Relaxed structures: Bi3Sb

Biaxial strain was applied to Bi3Sb in the (0001) plane. Positive strain is tensile. The atoms and the rest of the lattice relaxed, so that the only stress is the imposed one.

Bi3Sb (R3m), relaxed in PBEsol (VASP):
{"group": "R3m", "cell": {"a": 4.479, "c": 23.033}, "sites": [["Bi", "3a", 0, 0, 0.3845], ["Bi", "3a", 0, 0, 0.6176], ["Bi", "3a", 0, 0, 0.8794], ["Sb", "3a", 0, 0, 0.1184]]}

Bi3Sb (R3m), +0.5% biaxial strain in the (0001) plane, relaxed in PBEsol (VASP):
{"group": "R3m", "cell": {"a": 4.501, "c": 22.906}, "sites": [["Bi", "3a", 0, 0, 0.3845], ["Bi", "3a", 0, 0, 0.6176], ["Bi", "3a", 0, 0, 0.8794], ["Sb", "3a", 0, 0, 0.1184]]}

Bi3Sb (R3m), +1% biaxial strain in the (0001) plane, relaxed in PBEsol (VASP):
{"group": "R3m", "cell": {"a": 4.524, "c": 22.77}, "sites": [["Bi", "3a", 0, 0, 0.3845], ["Bi", "3a", 0, 0, 0.6177], ["Bi", "3a", 0, 0, 0.8794], ["Sb", "3a", 0, 0, 0.1183]]}

Bi3Sb (R3m), +1.5% biaxial strain in the (0001) plane, relaxed in PBEsol (VASP):
{"group": "R3m", "cell": {"a": 4.546, "c": 22.632}, "sites": [["Bi", "3a", 0, 0, 0.1205], ["Bi", "3a", 0, 0, 0.3822], ["Bi", "3a", 0, 0, 0.6155], ["Sb", "3a", 0, 0, 0.8817]]}

Bi3Sb (R3m), +1.5% biaxial strain in the (0001) plane, other dimensions held, relaxed in PBEsol (VASP):
{"group": "R3m", "cell": {"a": 4.546, "c": 23.033}, "sites": [["Bi", "3a", 0, 0, 0.12], ["Bi", "3a", 0, 0, 0.3829], ["Bi", "3a", 0, 0, 0.615], ["Sb", "3a", 0, 0, 0.8821]]}
